Crystal record: Mg4YAg (Pmma)

The starting structure is a calculated one from the Alexandria database (agm003748183).

Our DFT code relaxed the cell in r2SCAN, with our DFT code's soft PAW datasets, plane waves to 500 eV, Gaussian smearing of 0.1 eV. That geometry also served for the hybrid HSE06 (our DFT code). A copy was also relaxed with PBEsol (our DFT code) and the machine-learned potential PET-MAD-S 1.6.

Computing times, on virtual CPUs of a shared AMD EPYC server
Method | k-points | One run
r2SCAN (our DFT code) | 4×8×4 | 2 min on 1 CPU
r2SCAN (VASP) | 4×8×4 | not given
PBEsol (our DFT code) | 4×8×4 | 76 s on 1 CPU
r2SCAN+SOC (our DFT code) | 4×8×4 | 78 s on 4 CPUs
r2SCAN-L (VASP) | 4×8×4 | not given
OFR2 (VASP) | 4×8×4 | not given
HSE06 (our DFT code) | 4×8×4 | 60 s on 8 CPUs
PET-MAD-S 1.6 | n/a | under 1 s on 1 CPU
One run is the wall time to compute the 12-atom cell from scratch, at fixed geometry with those k-points, plus any analysis of its bands, orbitals and charges, which differs between methods.

HSE06 tends to make a metal's bands too wide and its moments too large, so a GGA is often nearer to measurement. The density of states is a broadened average over interpolated bands, and can be 20% or more from the value at the Fermi level itself.

Formation energy (eV/atom): r2SCAN gives −0.145, PBEsol gives −0.143, PET-MAD-S 1.6 gives −0.141
Volume per atom (Å³): r2SCAN gives 23.21, PBEsol gives 22.76, PET-MAD-S 1.6 gives 23.25
Bulk modulus (GPa): PBEsol gives 49, PET-MAD-S 1.6 gives 47
Density of states within 0.4 eV of E_F (states/eV per atom): r2SCAN gives 0.46, HSE06 gives 0.41, PBEsol gives 0.51
Highest phonon at Γ (cm⁻¹): PBEsol gives 298, PET-MAD-S 1.6 gives 296

It has no band gap in r2SCAN. It has none in HSE06 either.

At 0 K, PBEsol finds no imaginary vibration at the zone centre.

The crystal is orthorhombic (Pmma). Its primitive cell in extended XYZ format, in Å:
12
Lattice="8.8255 0 0 0 4.0855 0 0 0 7.724" pbc="T T T"
Mg 0 0 0
Mg 4.413 0 0
Mg 2.206 2.043 0.454
Mg 6.619 2.043 7.27
Mg 0.468 2.043 5.318
Mg 8.357 2.043 2.406
Mg 3.944 2.043 5.318
Mg 4.881 2.043 2.406
Y 2.206 0 3.044
Y 6.619 0 4.68
Ag 2.206 0 6.125
Ag 6.619 0 1.599